Computed properties of K2HSI (P21/m)

This crystal was derived from K2HSBr (P21/m) by replacing Br by I.

Structure relaxed by r2SCAN in our DFT code. Also run on that structure: the hybrid HSE06 (Quantum ESPRESSO) and LDA+SOC (GPAW). Relaxed separately: PBEsol (our DFT code).

Computing times, on virtual CPUs of a shared AMD EPYC server
Method | k-points | One run
r2SCAN (our DFT code) | 4×6×3 | 74 s on 1 CPU
PBEsol (our DFT code) | 4×6×3 | 31 s on 1 CPU
LDA+SOC (GPAW) | 4×6×3 | not given
revTPSS (VASP) | 4×6×3 | not given
HSE06 (Quantum ESPRESSO) | 2×3×2 | not given
r2SCANh (our DFT code) | 2×3×2 | 67 s on 1 CPU
HSE06+BSE (VASP) | 4×6×3 | not given
One run is the wall time to compute the 10-atom cell from scratch, at fixed geometry with those k-points, plus any analysis of its bands, orbitals and charges, which differs between methods. The time of a method with +BSE in its name includes its semilocal bands and screening, but not the run whose gap it borrows.

The formation energy's elemental references include the I2 molecule and the S8 molecule.

The crystal is monoclinic (P21/m). Its primitive cell in POSCAR format:
K2HSI
1.0
6.8995 0 -0.0063
0 4.951 0
-1.2089 0 9.2656
H S K I
2 2 4 2
Direct
0.6314 0.75 0.7599
0.3686 0.25 0.2401
0.7667 0.75 0.8774
0.2333 0.25 0.1226
0.2179 0.75 0.354
0.7821 0.25 0.646
0.2613 0.75 0.9025
0.7387 0.25 0.0975
0.7228 0.75 0.3696
0.2772 0.25 0.6304

At 0 K, r2SCAN finds no imaginary vibration at the zone centre.

Property | Method and value
Band gap (eV) | r2SCAN gives 4.11, HSE06 gives 4.61, PBEsol gives 3.43, LDA+SOC gives 3.06
Formation energy (eV/atom) | r2SCAN gives −1.279, PBEsol gives −1.126
Volume per atom (Å³) | r2SCAN gives 31.65, PBEsol gives 30.46
Mean static permittivity | r2SCAN gives 5.8, PBEsol gives 6.6
Bulk modulus (GPa) | PBEsol gives 13
Harmonic-mean electron mass (m_e) | r2SCAN gives 0.374, PBEsol gives 0.348
Harmonic-mean hole mass (m_e) | r2SCAN gives 1.51, PBEsol gives 1.25

In r2SCAN the gap is direct; the valence edge is mainly S p. Local-orbital LDA in the program SIESTA disagrees on the volume per atom, giving 28.00 Å³. Excitons were added by the Bethe-Salpeter equation (HSE06+BSE, in VASP), on PBEsol bands moved rigidly to the gap of HSE06. In tests, such excitons' binding energies lay up to 35% above those of published calculations. The ions are held still. In a polar crystal their screening weakens the real binding, at times severalfold if it is well under 1 eV. The equation's k-mesh and limited bands can put its refractive index 5% off, or 10% near the absorption edge. HSE06's gap is often 1 to 3 eV too narrow in a wide-gap crystal, and about 1 eV in a thin film, which puts the excitons too low by as much, and an index up to 15% too high. In HSE06+BSE, the lowest direct exciton's binding energy is 0.88 eV, the lowest bright exciton's energy is 3.73 eV and the mean refractive index at 589 nm is 1.93. The binding energy counts from the smallest direct gap, and that exciton is bright.